Relaxed structures: LaBrI2

One point defect at a time was put into LaBrI2: I vacancy (site 2 of 2); La vacancy; Li interstitial. The perfect cell has 32 atoms. Its lattice was held, and the atoms relaxed.

A neutral I vacancy (site 2 of 2) in LaBrI2 (P21/m), 32-atom cell, spin-polarized, relaxed in r2SCAN:
31
Lattice="0 9.2449 0 8.3255 -4.6225 0.0431 -0.8054 0 -15.5407" pbc="T T T"
I 6.116 -3.563 -14.791
I 6.116 1.252 -14.791
La 7.442 -1.156 -13.061
I 1.63 1.33 -13.098
I 1.63 5.604 -13.098
La -0.624 8.089 -12.854
Br 4.406 -1.156 -12.297
Br 4.594 3.467 -12.183
Br 6.912 -3.339 -10.955
Br 6.912 1.027 -10.955
La 3.776 1.192 -10.305
La 3.776 5.742 -10.305
I 1.347 8.089 -10.054
I 5.139 -1.156 -8.407
I 5.259 3.467 -8.431
I 2.29 1.264 -7.137
I 2.29 5.669 -7.137
I 6.171 -3.436 -5.449
I 6.171 1.125 -5.449
La 3.772 -1.156 -5.247
La 3.839 3.467 -5.21
Br 0.665 3.467 -4.484
Br 0.651 8.089 -4.536
Br 3.041 1.141 -3.318
Br 3.041 5.792 -3.318
La -0.104 1.152 -2.588
La -0.104 5.782 -2.588
I 5.857 3.467 -2.277
I 5.871 -1.156 -2.225
I 1.381 3.467 -0.728
I 1.451 8.089 -0.696

A neutral I vacancy (site 2 of 2) in LaBrI2 (P21/m), 32-atom cell, spin-polarized, relaxed in PBEsol:
31
Lattice="0 9.1529 0 8.1491 -4.5765 0.0355 -0.7768 0 -15.0333" pbc="T T T"
I 5.982 -3.513 -14.343
I 5.982 1.225 -14.343
I 1.63 1.295 -12.675
I 1.63 5.57 -12.675
La 7.335 -1.144 -12.621
La -0.613 8.009 -12.463
Br 4.326 -1.144 -11.941
Br 4.463 3.432 -11.815
Br 6.769 -3.325 -10.567
Br 6.769 1.037 -10.567
La 3.706 1.137 -9.987
La 3.706 5.728 -9.987
I 1.322 8.009 -9.709
I 5.118 3.432 -8.152
I 5.071 -1.144 -8.12
I 2.258 1.237 -6.925
I 2.258 5.628 -6.925
I 6.072 -3.413 -5.283
I 6.072 1.125 -5.283
La 3.717 -1.144 -5.042
La 3.765 3.432 -5.022
Br 0.658 3.432 -4.383
Br 0.648 8.009 -4.42
Br 2.973 1.134 -3.161
Br 2.973 5.73 -3.161
La -0.113 1.138 -2.512
La -0.113 5.726 -2.512
I 5.71 -1.144 -2.173
I 5.705 3.432 -2.201
I 1.354 3.432 -0.685
I 1.413 8.009 -0.641

A neutral La vacancy in LaBrI2 (P21/m), 32-atom cell, spin-polarized, relaxed in r2SCAN:
31
Lattice="0 9.2449 0 8.3255 -4.6225 0.0431 -0.8054 0 -15.5407" pbc="T T T"
I 6.218 -3.559 -14.927
I 6.218 1.248 -14.927
I 1.627 1.163 -13.138
I 1.627 5.77 -13.138
La 7.606 3.467 -12.694
Br 4.469 3.467 -12.401
Br 4.47 -1.156 -12.273
Br 6.795 -3.547 -10.937
Br 6.795 1.235 -10.937
La 3.799 1.109 -10.464
La 3.799 5.825 -10.464
I 1.432 3.467 -10.238
I 1.382 8.089 -9.996
I 5.191 -1.156 -8.379
I 5.065 3.467 -8.428
I 2.248 1.111 -7.062
I 2.248 5.822 -7.062
I 6.128 1.266 -5.376
I 6.128 5.668 -5.376
La 3.647 3.467 -5.34
La 3.829 -1.156 -5.171
Br 0.576 3.467 -4.53
Br 0.695 8.089 -4.445
Br 3.052 1.241 -3.281
Br 3.052 5.692 -3.281
La -0.039 1.158 -2.543
La -0.039 5.776 -2.543
I 5.85 -1.156 -2.277
I 5.934 3.467 -2.023
I 1.299 3.467 -0.684
I 1.602 8.089 -0.728

A neutral La vacancy in LaBrI2 (P21/m), 32-atom cell, spin-polarized, relaxed in PBEsol (doubtful):
31
Lattice="0 9.1529 0 8.1491 -4.5765 0.0355 -0.7768 0 -15.0333" pbc="T T T"
I 6.06 -3.508 -14.44
I 6.06 1.22 -14.44
I 1.595 1.106 -12.701
I 1.595 5.759 -12.701
La 7.411 3.432 -12.386
Br 4.324 3.432 -12.014
Br 4.361 -1.144 -11.856
Br 6.646 -3.503 -10.598
Br 6.646 1.215 -10.598
La 3.69 1.121 -10.084
La 3.69 5.744 -10.084
I 1.392 3.432 -9.85
I 1.32 8.009 -9.628
I 5.094 -1.144 -8.108
I 5.042 3.432 -8.124
I 2.265 1.149 -6.862
I 2.265 5.716 -6.862
I 6.066 -3.461 -5.252
I 6.066 1.173 -5.252
La 3.754 -1.144 -4.997
La 3.705 3.432 -5.048
Br 0.641 3.432 -4.393
Br 0.688 8.009 -4.366
Br 2.998 1.177 -3.126
Br 2.998 5.687 -3.126
La -0.069 1.14 -2.475
La -0.069 5.724 -2.475
I 5.724 -1.144 -2.19
I 5.744 3.432 -2.149
I 1.516 8.009 -0.657
I 1.274 3.432 -0.639

A neutral Li interstitial in LaBrI2 (P21/m), 32-atom cell, spin-polarized, relaxed in r2SCAN:
33
Lattice="0 9.2449 0 8.3255 -4.6225 0.0431 -0.8054 0 -15.5407" pbc="T T T"
I 6.08 -3.452 -14.807
I 6.094 1.136 -14.805
I 1.601 1.121 -13.223
I 1.605 5.803 -13.239
La 7.586 -1.161 -12.923
La 7.536 3.464 -12.945
Br 4.402 3.452 -12.275
Br 4.389 -1.147 -12.249
Br 6.779 -3.47 -11.019
Br 6.784 1.151 -11.006
La 3.645 5.771 -10.388
La 3.644 1.157 -10.336
I 1.278 3.464 -10.042
I 1.21 8.08 -9.965
I 5.144 -1.176 -8.474
I 5.186 3.482 -8.449
I 2.317 5.762 -7.066
Li -0.062 7.483 -7.109
I 2.368 1.168 -7.048
I 6.257 -3.483 -5.48
I 6.306 1.179 -5.51
La 3.91 -1.163 -5.207
La 3.853 3.467 -5.112
Br 0.719 8.087 -4.579
Br 0.723 3.466 -4.487
Br 3.106 1.12 -3.275
Br 3.094 5.809 -3.26
La -0.087 1.17 -2.565
La -0.054 5.763 -2.542
I 5.89 -1.141 -2.288
I 5.89 3.454 -2.272
I 1.437 3.453 -0.705
I 1.407 8.101 -0.737

A neutral Li interstitial in LaBrI2 (P21/m), 32-atom cell, spin-polarized, relaxed in PBEsol:
33
Lattice="0 9.1529 0 8.1491 -4.5765 0.0355 -0.7768 0 -15.0333" pbc="T T T"
I 5.964 -3.418 -14.349
I 5.974 1.123 -14.345
I 1.61 1.11 -12.8
I 1.612 5.744 -12.816
La 7.451 -1.15 -12.499
La 7.405 3.429 -12.523
Br 4.324 -1.139 -11.892
Br 4.33 3.42 -11.907
Br 6.654 -3.437 -10.621
Br 6.657 1.141 -10.608
La 3.577 1.14 -10.009
La 3.577 5.717 -10.048
I 1.25 3.429 -9.712
I 1.181 8.002 -9.654
I 5.056 -1.162 -8.176
I 5.097 3.442 -8.139
Li -0.139 7.454 -6.963
I 2.277 5.704 -6.864
I 2.316 1.154 -6.847
I 6.144 -3.447 -5.303
I 6.185 1.155 -5.322
La 3.826 -1.15 -5.031
La 3.782 3.428 -4.948
Br 0.703 8.006 -4.456
Br 0.707 3.429 -4.384
Br 3.027 1.111 -3.126
Br 3.023 5.745 -3.118
La -0.092 1.16 -2.488
La -0.064 5.701 -2.471
I 5.738 -1.132 -2.207
I 5.745 3.418 -2.187
I 1.408 3.419 -0.654
I 1.378 8.016 -0.684
